Relaxed structures: CdBe4S3Se2

One point defect at a time was put into CdBe4S3Se2: Be vacancy (site 2 of 4); O interstitial. The perfect cell has 30 atoms. Its lattice was held, and the atoms relaxed.

CdBe4S3Se2 (Cm), relaxed in r2SCAN (VASP):
{"group": "Cm", "cell": {"a": 6.312, "b": 3.644, "c": 15.416, "beta": 97.84}, "sites": [["Be", "2a", 0.0042, 0, 0.0124], ["Be", "2a", 0.0291, 0.5, 0.5862], ["Be", "2a", 0.1297, 0, 0.3889], ["Be", "2a", 0.2362, 0.5, 0.209], ["Cd", "2a", 0.2641, 0, 0.7931], ["S", "2a", 0.0839, 0, 0.2522], ["S", "2a", 0.21, 0, 0.6288], ["S", "2a", 0.4586, 0.5, 0.8767], ["Se", "2a", 0.1877, 0.5, 0.0628], ["Se", "2a", 0.48, 0, 0.4399]]}

CdBe4S3Se2 (Cm), relaxed in PBEsol (VASP):
{"group": "Cm", "cell": {"a": 6.266, "b": 3.618, "c": 15.306, "beta": 97.84}, "sites": [["Be", "2a", 0.2637, 0, 0.7906], ["Be", "2a", 0.3703, 0.5, 0.611], ["Be", "2a", 0.4707, 0, 0.4132], ["Be", "2a", 0.4958, 0.5, 0.9876], ["Cd", "2a", 0.2361, 0.5, 0.2074], ["S", "2a", 0.0415, 0, 0.1235], ["S", "2a", 0.29, 0.5, 0.3714], ["S", "2a", 0.4162, 0.5, 0.748], ["Se", "2a", 0.02, 0.5, 0.56], ["Se", "2a", 0.3123, 0, 0.9373]]}

A neutral Be vacancy (site 2 of 4) in CdBe4S3Se2 (Cm), 30-atom cell, spin-polarized, relaxed in r2SCAN (VASP):
29
Lattice="0 6.3122 0 5.4665 -3.1561 0 -1.8222 -1.052 -15.2717" pbc="T T T"
S 1.832 -1.046 -13.385
S -0.009 2.11 -13.392
S 3.646 2.093 -13.392
Cd 0 0.001 -12.111
Cd 3.646 0.001 -12.069
Cd 1.823 3.155 -12.111
S 0.006 0.003 -9.619
S 3.65 0.003 -9.581
S 1.828 3.159 -9.619
Be 3.649 -2.117 -8.946
Be 1.813 1.063 -8.946
Be 0.021 4.221 -8.94
Se 3.65 -2.183 -6.745
Se 1.757 1.096 -6.745
Se 0.052 4.238 -6.741
Be 0.003 -0.005 -5.912
Be 1.82 3.161 -5.912
S -0.002 -0.002 -3.836
S 3.64 -0.003 -3.805
S 1.819 3.156 -3.836
Be 1.858 -1.031 -3.225
Be -0.042 2.125 -3.228
Be 3.641 2.058 -3.228
Se 1.822 -1.052 -0.952
Se -0.003 2.102 -0.953
Se 3.641 2.102 -0.953
Be -0.002 -0.004 -0.199
Be 3.644 0 -0.193
Be 1.818 3.156 -0.199

A neutral Be vacancy (site 2 of 4) in CdBe4S3Se2 (Cm), 30-atom cell, spin-polarized, relaxed in PBEsol (VASP) (doubtful):
29
Lattice="0 6.2664 0 5.4268 -3.1332 0 -1.8089 -1.0444 -15.1632" pbc="T T T"
S 1.807 -1.045 -13.293
S -0.003 2.088 -13.294
S 3.615 2.086 -13.294
Cd -0.002 -0.001 -11.998
Cd 3.615 -0.002 -11.994
Cd 1.807 3.132 -11.998
S 0.005 0.003 -9.528
S 3.623 0.003 -9.53
S 1.814 3.135 -9.528
Be 3.623 -2.093 -8.873
Be 1.808 1.051 -8.873
Be 0.011 4.184 -8.875
Se 3.619 -2.048 -6.673
Se 1.845 1.025 -6.673
Se -0.03 4.16 -6.676
Be 0 0.001 -5.899
Be 1.809 3.132 -5.899
S -0.003 -0.002 -3.819
S 3.614 -0.002 -3.782
S 1.806 3.131 -3.819
Be 1.843 -1.025 -3.22
Be 3.615 2.044 -3.221
Be -0.04 2.109 -3.221
Se 1.807 -1.045 -0.951
Se 0.001 2.088 -0.952
Se 3.618 2.09 -0.952
Be 0 0 -0.198
Be 3.618 0 -0.2
Be 1.809 3.133 -0.198

A neutral O interstitial in CdBe4S3Se2 (Cm), 30-atom cell, relaxed in r2SCAN (VASP):
31
Lattice="0 6.3122 0 5.4665 -3.1561 0 -1.8222 -1.052 -15.2717" pbc="T T T"
S -0.217 1.937 -13.478
S 1.742 -1.081 -13.395
S 3.615 1.986 -13.395
Cd 1.646 3.012 -12.402
Cd -0.091 -0.086 -12.051
Cd 3.561 -0.099 -12.051
O 2.939 -2.554 -9.983
S 1.548 2.956 -9.806
S 0.267 -0.011 -9.583
S 3.805 0.173 -9.583
Be 3.937 -1.977 -8.992
Be 1.956 1.003 -8.929
Be 0.061 4.285 -8.929
Se 3.726 -2.099 -6.765
Se 1.906 1.057 -6.71
Se 0.083 4.215 -6.71
Be 0.067 0.004 -5.95
Be 3.718 -0.007 -5.95
Be 1.9 3.159 -5.959
S 0.032 -0.022 -3.869
S 3.677 -0.025 -3.869
S 1.861 3.136 -3.87
Be 1.849 -1.079 -3.21
Be 0.015 2.071 -3.22
Be 3.671 2.078 -3.21
Se 1.81 -1.103 -0.978
Se -0.037 2.041 -1
Se 3.63 2.056 -0.978
Be 1.773 3.085 -0.253
Be 3.623 -0.043 -0.202
Be -0.011 6.252 -0.202

A neutral O interstitial in CdBe4S3Se2 (Cm), 30-atom cell, relaxed in PBEsol (VASP):
31
Lattice="0 6.2664 0 5.4268 -3.1332 0 -1.8089 -1.0444 -15.1632" pbc="T T T"
S -0.255 1.9 -13.394
S 1.719 -1.083 -13.29
S 3.576 1.967 -13.29
Cd 1.594 2.967 -12.326
Cd -0.099 -0.094 -11.953
Cd 3.524 -0.101 -11.953
O 2.938 -2.523 -9.931
S 1.547 2.94 -9.752
S 0.275 0 -9.51
S 3.792 0.175 -9.51
Be 3.935 -1.948 -8.926
Be 1.958 1.011 -8.87
Be 0.081 4.261 -8.87
Se 3.702 -2.082 -6.713
Se 1.895 1.053 -6.661
Se 0.087 4.185 -6.661
Be 0.07 0.006 -5.909
Be 3.695 -0.005 -5.909
Be 1.891 3.139 -5.914
S 0.031 -0.024 -3.837
S 3.649 -0.024 -3.837
S 1.847 3.113 -3.836
Be 1.836 -1.069 -3.191
Be 0.015 2.056 -3.205
Be 3.646 2.062 -3.191
Se 1.794 -1.095 -0.967
Se -0.043 2.022 -0.995
Se 3.603 2.038 -0.967
Be 1.757 3.062 -0.261
Be 3.594 -0.045 -0.194
Be -0.014 6.206 -0.194
